Crystal record: Mg3ZnGe2Si2N8 (P1)

Mg3ZnGe2Si2N8 was modelled from Mg2GeSiN4 (Pc; itself made from MgSiN2 by substitution) by replacing 25% of the Mg by Zn in an ordered pattern.

We optimised the atoms and lattice with plane-wave PBE in VASP. We then ran the hybrid HSE06@PBE (GPAW) on the result.

Computing times, on virtual CPUs of a shared server
Method | k-points | One run
PBE (VASP) | 5×4×5 | not given
GLLB-SC (GPAW) | 5×4×5 | 8.8 min on 4 CPUs
HSE06@PBE (GPAW) | 3×2×3 | 6.5 min on 4 CPUs
One run is the wall time to compute the 16-atom cell from scratch, at fixed geometry with those k-points, plus any analysis of its bands, orbitals and charges, which differs between methods.

The HSE06@PBE k-mesh misses a band edge, which was reached by a step of 0.20 eV along the PBE bands.

Property | Method and value
Band gap (eV) | PBE gives 2.95, HSE06@PBE gives 4.33
Formation energy (eV/atom) | PBE gives −0.783
Volume per atom (Å³) | PBE gives 11.35

In PBE the gap is indirect; the valence edge is mainly N p. The machine-learned potential PET-MAD-S 1.6+D3(BJ) disagrees on the formation energy, giving −1.037 eV/atom.

At 0 K, the machine-learned potential PET-MAD-S 1.6+D3(BJ) finds no imaginary vibration in a supercell of 64 atoms. Its PBE energy of mixing from Mg2GeSiN4 and Zn2GeSiN4 in the Pc structure is −4 meV/atom.

The crystal is triclinic (P1). Its primitive cell in POSCAR format:
Mg3ZnGe2Si2N8
1.0
5.1337 -0.0002 -0.0023
-0.0002 6.5423 0.0001
-0.0024 0.0001 5.4085
N Zn Mg Si Ge
8 1 3 2 2
Direct
0.4003 0.9103 0.6127
0.9003 0.6121 0.4028
0.9026 0.3883 0.9041
0.405 0.0904 0.1121
0.3644 0.3475 0.5463
0.3642 0.6534 0.0475
0.8399 0.8563 0.9328
0.8404 0.1411 0.4392
0.9974 0.8796 0.5861
0.491 0.3675 0.9174
0.4893 0.6353 0.4186
0.9932 0.1178 0.0869
0.4978 0.8784 0.9261
0.4978 0.1213 0.4269
0.0002 0.6281 0.069
0.0003 0.3725 0.5715